ZrNb2CN2 (P-3m1)

This crystal was modelled from TiNb2CN2 (P-3m1; itself made from NbN by substitution) by replacing Ti by Zr.

VASP relaxed the cell in PBE, with PBE PAW potentials (C, N, Zr_sv, Nb_sv), a 520 eV cutoff, Gaussian smearing of 0.1 eV. A copy was also relaxed with the machine-learned potential MACE-MPA-0.

Computing times, on virtual CPUs of a shared server
Method | k-points | One run
PBE (VASP) | 14×14×5 | 2.8 min on 1 CPU
r2SCAN (VASP) | 14×14×5 | 3.3 min on 2 CPUs
MACE-MPA-0 | n/a | under 1 s on 1 CPU
One run is the wall time to compute the 6-atom cell from scratch, at fixed geometry with those k-points, plus any analysis of its bands, orbitals and charges, which differs between methods.

The formation energy's elemental references include diamond-cubic C. The plasma energy is the unscreened one, from the bands' slopes on the Fermi surface, which was sampled on a fine grid of its own, and not on the k-mesh. It is not the plasmon's energy, which is shifted by transitions between bands. Among metals that have been measured, Drude fits to optical data mostly come within 10% of such values for simple and noble metals. They are up to about 40% lower for transition metals and their compounds, and lower still for strongly correlated ones. The mean over directions is a root mean square. The product ρλ of resistivity and mean free path follows from the Fermi surface alone, which was sampled on a fine grid of its own, and not on the k-mesh. It assumes one mean free path λ for all electrons, and gives neither ρ nor λ by itself. The smaller it is, the less resistivity a thin film's or wire's surfaces add. As a guide to real films it is rough: among metals that have been measured, fits to resistivity against thickness match it for some, and are larger for most, at times tenfold. The mean over directions is a harmonic one.

The crystal is trigonal (P-3m1). Its primitive cell in extended XYZ format, in Å:
6
Lattice="3.1844 0 0 -1.5922 2.7577 0 0 0 7.7896" pbc="T T T"
C 0 0 3.895
N 1.592 0.919 6.463
N 0 1.838 1.327
Zr 0 0 0
Nb 1.592 0.919 2.668
Nb 0 1.838 5.122

Method | Formation energy (eV/atom) | Volume per atom (Å³) | Drude plasma energy (mean over directions), in eV | Resistivity times mean free path, ρλ (mean over directions), in 10⁻¹⁶ Ω m²
PBE | −1.145 | 11.40 | 7.05 | 7.77
MACE-MPA-0 | −1.092 | 11.59 | n/a | n/a

It has no band gap in PBE, and the states at the Fermi level are mainly Nb d and Zr d.

At 0 K, MACE-MPA-0 finds no imaginary vibration in a supercell of 24 atoms.